Relaxed structures: Mo3Al8

In Mo3Al8, one Al atom in 24 (site 4 of 4) was replaced by Li, Ag or Au. All runs used one cell of 33 atoms, in which the atoms and the lattice relaxed.

Li substituting for Al (site 4 of 4) in Mo3Al8 (C2/m), 1 in 24, relaxed in r2SCAN:
33
Lattice="4.5789 5.4801 -0.0257 -4.5789 5.4801 0.0257 -1.9465 0 9.764" pbc="T T T"
Mo -4.573 5.48 0.03
Al -2.63 3.672 0.914
Al 1.881 5.48 0.861
Al -2.63 7.289 0.914
Al -0.71 1.85 1.759
Li -0.709 5.48 1.753
Al -0.71 9.11 1.759
Al 1.162 3.673 2.663
Al -3.36 5.48 2.708
Al 1.162 7.287 2.663
Mo 3.066 5.48 3.316
Mo -1.538 3.628 3.42
Mo -1.538 7.332 3.42
Al 0.268 5.48 4.435
Al 0.314 1.815 4.458
Al 0.314 9.145 4.458
Al -2.272 1.802 5.286
Al -2.272 5.48 5.292
Al -2.272 9.158 5.286
Mo -0.438 3.651 6.394
Mo -5.019 5.48 6.435
Mo -0.438 7.309 6.394
Al -3.134 3.651 7.081
Al 1.437 5.48 7.053
Al -3.134 7.309 7.081
Al -1.219 1.822 8.017
Al -1.219 5.48 8.022
Al -1.219 9.139 8.017
Al 0.723 3.65 8.876
Al -3.826 5.48 8.916
Al 0.723 7.31 8.876
Mo -1.93 3.624 9.73
Mo -1.93 7.336 9.73

Li substituting for Al (site 4 of 4) in Mo3Al8 (C2/m), 1 in 24, relaxed in PBEsol:
33
Lattice="4.5725 5.4615 -0.0244 -4.5725 5.4615 0.0244 -1.941 0 9.7579" pbc="T T T"
Mo -4.568 5.461 0.029
Al -2.622 3.662 0.914
Al 1.875 5.461 0.862
Al -2.622 7.261 0.914
Li -0.703 5.461 1.749
Al -0.706 1.841 1.755
Al -0.706 9.082 1.755
Al 1.159 3.663 2.66
Al -3.349 5.461 2.709
Al 1.159 7.26 2.66
Mo 3.068 5.461 3.318
Mo -1.53 3.616 3.412
Mo -1.53 7.307 3.412
Al 0.264 5.461 4.433
Al 0.314 1.815 4.457
Al 0.314 9.108 4.457
Al -2.265 1.802 5.28
Al -2.266 5.461 5.288
Al -2.265 9.121 5.28
Mo -0.441 3.639 6.393
Mo -5.014 5.461 6.426
Mo -0.441 7.284 6.393
Al 1.435 5.461 7.044
Al -3.129 3.638 7.077
Al -3.129 7.285 7.077
Al -1.217 1.814 8.015
Al -1.22 5.461 8.019
Al -1.217 9.109 8.015
Al 0.725 3.638 8.872
Al -3.817 5.461 8.913
Al 0.725 7.284 8.872
Mo -1.924 3.612 9.725
Mo -1.924 7.311 9.725

Li substituting for Al (site 4 of 4) in Mo3Al8 (C2/m), 1 in 24, relaxed in r2SCAN+SOC:
33
Lattice="4.5778 5.4819 -0.0258 -4.5778 5.4819 0.0258 -1.9463 0 9.7627" pbc="T T T"
Mo -4.572 5.482 0.03
Al -2.629 3.673 0.914
Al 1.88 5.482 0.861
Al -2.629 7.291 0.914
Al -0.71 1.85 1.759
Li -0.709 5.482 1.754
Al -0.71 9.114 1.759
Al 1.162 3.674 2.662
Al -3.358 5.482 2.707
Al 1.162 7.29 2.662
Mo 3.064 5.482 3.316
Mo -1.538 3.629 3.421
Mo -1.538 7.335 3.421
Al 0.268 5.482 4.434
Al 0.313 1.814 4.456
Al 0.313 9.15 4.456
Al -2.272 1.801 5.286
Al -2.272 5.482 5.292
Al -2.272 9.162 5.286
Mo -0.438 3.652 6.392
Mo -5.017 5.482 6.434
Mo -0.438 7.312 6.392
Al -3.134 3.652 7.081
Al 1.436 5.482 7.053
Al -3.134 7.311 7.081
Al -1.218 1.822 8.015
Al -1.219 5.482 8.02
Al -1.218 9.142 8.015
Al 0.723 3.651 8.875
Al -3.825 5.482 8.915
Al 0.723 7.313 8.875
Mo -1.93 3.625 9.728
Mo -1.93 7.339 9.728

Li substituting for Al (site 4 of 4) in Mo3Al8 (C2/m), 1 in 24, relaxed in HSE06:
33
Lattice="4.5794 5.4511 -0.0222 -4.5794 5.4511 0.0222 -1.9392 0 9.7612" pbc="T T T"
Mo -4.571 5.451 0.028
Al -2.625 3.659 0.915
Al 1.876 5.451 0.862
Al -2.625 7.243 0.915
Al -0.705 1.843 1.756
Li -0.706 5.451 1.758
Al -0.705 9.059 1.756
Al 1.171 3.656 2.672
Al -3.356 5.451 2.707
Al 1.171 7.246 2.672
Mo 3.07 5.451 3.289
Mo -1.539 3.608 3.428
Mo -1.539 7.294 3.428
Al 0.259 5.451 4.428
Al 0.301 1.78 4.462
Al 0.301 9.122 4.462
Al -2.254 1.762 5.275
Al -2.259 5.451 5.294
Al -2.254 9.14 5.275
Mo -0.434 3.635 6.387
Mo -0.434 7.267 6.387
Mo -5.018 5.451 6.458
Al -3.14 3.63 7.067
Al 1.443 5.451 7.055
Al -3.14 7.272 7.067
Al -1.217 1.813 8.018
Al -1.207 5.451 8.017
Al -1.217 9.089 8.018
Al 0.731 3.631 8.876
Al -3.813 5.451 8.912
Al 0.731 7.271 8.876
Mo -1.921 3.604 9.723
Mo -1.921 7.298 9.723

Ag substituting for Al (site 4 of 4) in Mo3Al8 (C2/m), 1 in 24, relaxed in r2SCAN:
33
Lattice="4.5851 5.5082 -0.0338 -4.5851 5.5082 0.0338 -1.9669 0 9.817" pbc="T T T"
Al 1.902 5.508 0.846
Al -2.642 3.685 0.915
Al -2.642 7.332 0.915
Al -0.713 1.858 1.766
Ag -0.648 5.508 1.783
Al -0.713 9.158 1.766
Al 1.166 3.685 2.686
Al -3.386 5.508 2.738
Al 1.166 7.331 2.686
Mo 3.059 5.508 3.321
Mo -1.579 3.608 3.488
Mo -1.579 7.408 3.488
Al 0.299 1.825 4.484
Al 0.251 5.508 4.489
Al 0.299 9.191 4.484
Al -2.298 1.782 5.332
Al -2.303 5.508 5.343
Al -2.298 9.235 5.332
Mo -0.456 3.666 6.423
Mo -0.456 7.35 6.423
Mo -5.032 5.508 6.47
Al -3.148 3.663 7.123
Al 1.42 5.508 7.101
Al -3.148 7.354 7.123
Al -1.227 1.811 8.038
Al -1.23 5.508 8.049
Al -1.227 9.205 8.038
Al 0.71 3.662 8.913
Al 0.71 7.354 8.913
Al -3.839 5.508 8.956
Mo -1.937 3.61 9.732
Mo -1.937 7.406 9.732
Mo -6.532 5.508 9.847

Ag substituting for Al (site 4 of 4) in Mo3Al8 (C2/m), 1 in 24, relaxed in PBEsol:
33
Lattice="4.5786 5.4863 -0.0326 -4.5786 5.4863 0.0326 -1.9615 0 9.8144" pbc="T T T"
Al 1.894 5.486 0.848
Al -2.634 3.671 0.916
Al -2.634 7.301 0.916
Al -0.709 1.848 1.762
Ag -0.658 5.486 1.77
Al -0.709 9.125 1.762
Al 1.161 3.675 2.684
Al -3.373 5.486 2.741
Al 1.161 7.298 2.684
Mo 3.061 5.486 3.326
Mo -1.569 3.593 3.479
Mo -1.569 7.379 3.479
Al 0.301 1.826 4.484
Al 0.246 5.486 4.487
Al 0.301 9.146 4.484
Al -2.291 1.784 5.329
Al -2.298 5.486 5.341
Al -2.291 9.189 5.329
Mo -0.459 3.652 6.427
Mo -0.459 7.321 6.427
Mo -5.026 5.486 6.461
Al -3.142 3.647 7.122
Al 1.416 5.486 7.094
Al -3.142 7.326 7.122
Al -1.224 1.802 8.038
Al -1.224 9.171 8.038
Al -1.231 5.486 8.051
Al 0.711 3.649 8.913
Al 0.711 7.324 8.913
Al -3.83 5.486 8.957
Mo -1.93 3.595 9.731
Mo -1.93 7.377 9.731
Mo -6.521 5.486 9.842

Ag substituting for Al (site 4 of 4) in Mo3Al8 (C2/m), 1 in 24, relaxed in r2SCAN+SOC:
33
Lattice="4.5841 5.5095 -0.034 -4.5841 5.5095 0.034 -1.9667 0 9.8155" pbc="T T T"
Al 1.901 5.509 0.845
Al -2.641 3.686 0.915
Al -2.641 7.333 0.915
Al -0.714 1.858 1.766
Ag -0.646 5.509 1.784
Al -0.714 9.161 1.766
Al 1.165 3.686 2.685
Al -3.385 5.509 2.737
Al 1.165 7.333 2.685
Mo 3.056 5.509 3.321
Mo -1.579 3.609 3.488
Mo -1.579 7.41 3.488
Al 0.299 1.824 4.482
Al 0.251 5.509 4.488
Al 0.299 9.195 4.482
Al -2.298 1.781 5.332
Al -2.303 5.509 5.341
Al -2.298 9.238 5.332
Mo -0.456 3.666 6.421
Mo -0.456 7.353 6.421
Mo -5.031 5.509 6.469
Al -3.147 3.663 7.121
Al 1.419 5.509 7.101
Al -3.147 7.356 7.121
Al -1.226 1.811 8.037
Al -1.229 5.509 8.047
Al -1.226 9.207 8.037
Al 0.709 3.663 8.911
Al 0.709 7.356 8.911
Al -3.838 5.509 8.955
Mo -1.937 3.611 9.73
Mo -1.937 7.408 9.73
Mo -6.531 5.509 9.845

Ag substituting for Al (site 4 of 4) in Mo3Al8 (C2/m), 1 in 24, relaxed in HSE06:
33
Lattice="4.5889 5.4759 -0.0292 -4.5889 5.4759 0.0292 -1.9585 0 9.8216" pbc="T T T"
Al 1.907 5.476 0.845
Al -2.644 3.67 0.912
Al -2.644 7.282 0.912
Al -0.71 1.853 1.763
Ag -0.612 5.476 1.806
Al -0.71 9.099 1.763
Al 1.183 3.661 2.702
Al -3.388 5.476 2.738
Al 1.183 7.29 2.702
Mo 3.067 5.476 3.3
Mo -1.583 3.59 3.494
Mo -1.583 7.361 3.494
Al 0.288 1.796 4.492
Al 0.245 5.476 4.495
Al 0.288 9.156 4.492
Al -2.279 1.746 5.325
Al -2.293 5.476 5.346
Al -2.279 9.205 5.325
Mo -0.451 3.648 6.424
Mo -0.451 7.303 6.424
Mo -5.035 5.476 6.492
Al -3.155 3.639 7.114
Al 1.426 5.476 7.106
Al -3.155 7.312 7.114
Al -1.226 1.802 8.044
Al -1.226 9.15 8.044
Al -1.218 5.476 8.051
Al 0.717 3.64 8.918
Al 0.717 7.312 8.918
Al -3.831 5.476 8.955
Mo -1.933 3.592 9.73
Mo -1.933 7.36 9.73
Mo -6.525 5.476 9.849

Au substituting for Al (site 4 of 4) in Mo3Al8 (C2/m), 1 in 24, relaxed in r2SCAN:
33
Lattice="4.5868 5.5099 -0.035 -4.5868 5.5099 0.035 -1.9701 0 9.8262" pbc="T T T"
Al 1.908 5.51 0.837
Al -2.639 3.698 0.915
Al -2.639 7.322 0.915
Al -0.718 1.856 1.761
Al -0.718 9.164 1.761
Au -0.536 5.51 1.86
Al 1.172 3.677 2.684
Al -3.394 5.51 2.738
Al 1.172 7.343 2.684
Mo 3.062 5.51 3.321
Mo -1.597 3.607 3.492
Mo -1.597 7.413 3.492
Al 0.292 1.828 4.484
Al 0.252 5.51 4.509
Al 0.292 9.192 4.484
Al -2.307 1.773 5.338
Al -2.307 9.247 5.338
Al -2.316 5.51 5.351
Mo -0.464 3.668 6.423
Mo -0.464 7.351 6.423
Mo -5.038 5.51 6.475
Al -3.156 3.661 7.127
Al 1.416 5.51 7.116
Al -3.156 7.359 7.127
Al -1.231 1.81 8.042
Al -1.235 5.51 8.049
Al -1.231 9.21 8.042
Al 0.702 3.66 8.92
Al 0.702 7.36 8.92
Al -3.842 5.51 8.964
Mo -1.949 3.615 9.732
Mo -1.949 7.405 9.732
Mo -6.534 5.51 9.851

Au substituting for Al (site 4 of 4) in Mo3Al8 (C2/m), 1 in 24, relaxed in PBEsol:
33
Lattice="4.5792 5.4893 -0.0341 -4.5792 5.4893 0.0341 -1.965 0 9.8236" pbc="T T T"
Al 1.9 5.489 0.84
Al -2.63 3.685 0.917
Al -2.63 7.294 0.917
Al -0.712 1.847 1.758
Au -0.563 5.489 1.835
Al -0.712 9.132 1.758
Al 1.166 3.668 2.683
Al -3.379 5.489 2.742
Al 1.166 7.311 2.683
Mo 3.062 5.489 3.327
Mo -1.586 3.591 3.485
Mo -1.586 7.388 3.485
Al 0.294 1.828 4.485
Al 0.245 5.489 4.506
Al 0.294 9.15 4.485
Al -2.3 1.775 5.336
Al -2.31 5.489 5.35
Al -2.3 9.203 5.336
Mo -0.468 3.654 6.428
Mo -0.468 7.324 6.428
Mo -5.031 5.489 6.467
Al -3.149 3.647 7.128
Al 1.412 5.489 7.108
Al -3.149 7.332 7.128
Al -1.227 1.8 8.041
Al -1.227 9.178 8.041
Al -1.235 5.489 8.051
Al 0.703 3.647 8.919
Al 0.703 7.331 8.919
Al -3.832 5.489 8.965
Mo -1.941 3.599 9.73
Mo -1.941 7.38 9.73
Mo -6.521 5.489 9.847

Au substituting for Al (site 4 of 4) in Mo3Al8 (C2/m), 1 in 24, relaxed in r2SCAN+SOC:
33
Lattice="4.5857 5.5102 -0.0348 -4.5857 5.5102 0.0348 -1.9693 0 9.8233" pbc="T T T"
Al 1.906 5.51 0.837
Al -2.637 3.701 0.915
Al -2.637 7.32 0.915
Al -0.719 1.855 1.76
Al -0.719 9.165 1.76
Au -0.523 5.51 1.868
Al 1.172 3.675 2.682
Al -3.392 5.51 2.736
Al 1.172 7.346 2.682
Mo 3.06 5.51 3.321
Mo -1.596 3.608 3.489
Mo -1.596 7.412 3.489
Al 0.292 1.827 4.481
Al 0.254 5.51 4.507
Al 0.292 9.194 4.481
Al -2.307 1.772 5.337
Al -2.316 5.51 5.349
Al -2.307 9.248 5.337
Mo -0.465 3.668 6.42
Mo -0.465 7.352 6.42
Mo -5.036 5.51 6.473
Al -3.155 3.661 7.125
Al 1.416 5.51 7.114
Al -3.155 7.36 7.125
Al -1.231 1.81 8.04
Al -1.235 5.51 8.046
Al -1.231 9.21 8.04
Al 0.701 3.66 8.917
Al 0.701 7.361 8.917
Al -3.841 5.51 8.961
Mo -1.95 3.617 9.731
Mo -1.95 7.404 9.731
Mo -6.532 5.51 9.848

Au substituting for Al (site 4 of 4) in Mo3Al8 (C2/m), 1 in 24, relaxed in HSE06:
33
Lattice="4.5915 5.4762 -0.0299 -4.5915 5.4762 0.0299 -1.9613 0 9.8306" pbc="T T T"
Al 1.915 5.476 0.834
Al -2.641 3.686 0.912
Al -2.641 7.267 0.912
Al -0.714 1.852 1.756
Al -0.714 9.101 1.756
Au -0.485 5.476 1.902
Al 1.193 3.649 2.698
Al -3.397 5.476 2.738
Al 1.193 7.304 2.698
Mo 3.075 5.476 3.301
Mo -1.601 3.59 3.495
Mo -1.601 7.362 3.495
Al 0.282 1.801 4.491
Al 0.249 5.476 4.522
Al 0.282 9.151 4.491
Al -2.288 1.737 5.33
Al -2.288 9.216 5.33
Al -2.308 5.476 5.353
Mo -0.463 3.65 6.425
Mo -0.463 7.303 6.425
Mo -5.041 5.476 6.494
Al -3.164 3.636 7.117
Al 1.423 5.476 7.122
Al -3.164 7.317 7.117
Al -1.232 1.801 8.048
Al -1.232 9.152 8.048
Al -1.226 5.476 8.05
Al 0.708 3.635 8.925
Al 0.708 7.317 8.925
Al -3.835 5.476 8.96
Mo -1.948 3.6 9.73
Mo -1.948 7.353 9.73
Mo -6.529 5.476 9.852
